Y2Pt3Si (R-3m)

Y2Pt3Si was modelled from Y2Rh3Si (R-3m) by replacing Rh by Pt.

Our DFT code relaxed the cell in r2SCAN, with our DFT code's soft PAW datasets, plane waves to 500 eV, Gaussian smearing of 0.1 eV. A copy was also relaxed with PBEsol (our DFT code).

Computing times, on virtual CPUs of a shared AMD EPYC server
Method | k-points | One run
r2SCAN (our DFT code) | 8×8×8 | 36 s on 1 CPU
PBEsol (our DFT code) | 8×8×8 | 21 s on 1 CPU
OFR2 (VASP) | 8×8×8 | not given
r2SCAN+SOC (our DFT code) | 8×8×8 | 64 s on 1 CPU
HSE06 (our DFT code) | 7×7×7 | 38 s on 4 CPUs
HSE12s (our DFT code) | 7×7×7 | 38 s on 4 CPUs
One run is the wall time to compute the 6-atom cell from scratch, at fixed geometry with those k-points, plus any analysis of its bands, orbitals and charges, which differs between methods.

The plasma energy is the unscreened one, from the bands' slopes on the Fermi surface, which was sampled on a fine grid of its own, and not on the k-mesh. It is not the plasmon's energy, which is shifted by transitions between bands. Among metals that have been measured, Drude fits to optical data mostly come within 10% of such values for simple and noble metals. They are up to about 40% lower for transition metals and their compounds, and lower still for strongly correlated ones. The mean over directions is a root mean square, and can be far from the value in any one direction: here the values in the basal plane and along c differ by a factor of up to 1.8. Spin-orbit coupling can matter with Pt: in tests on metals with 5d elements, it lowered the plasma energy by 5% typically and 17% at most. The resistivity is only the part that phonons cause in a perfect, ordered crystal, by the Boltzmann equation with harmonic phonons and no thermal expansion. In tests, half of 74 compounds measured 1.1 to 2 times r2SCAN's value, or 1.2 to 2.1 times PBEsol's, in part from their defects. A quarter measured more, carbides often several times as much, and a few about a third less than was computed. Spin-orbit coupling is left out, and can matter with Pt: in tests with Ta, W, Re, Ir and Pt, leaving it out put the resistivity 4 to 36% low. The mean over directions is the inverse of the mean conductivity, and is near a polycrystal's value.

{"space_group": "R-3m (No. 166, hexagonal axes)", "abc_angstrom": [5.496, 5.496, 12.379], "angles": [90, 90, 120], "sites": [["Si", "3a", 0, 0, 0], ["Y", "6c", 0, 0, 0.3746], ["Pt", "9d", 0, 0.5, 0.5]]}

Method | Formation energy (eV/atom) | Volume per atom (Å³) | Resistivity from phonons at 300 K (mean over directions), in μΩ cm | Drude plasma energy (mean over directions), in eV
r2SCAN | −1.206 | 17.99 | 17.9 | 4.74
PBEsol | −1.164 | 17.63 | 18.5 | 4.57

It has no band gap in r2SCAN, and the states at the Fermi level are mainly Y d and Pt d. It has none in HSE06 or HSE12s either.

At 0 K, r2SCAN finds no imaginary vibration in a supercell of 48 atoms.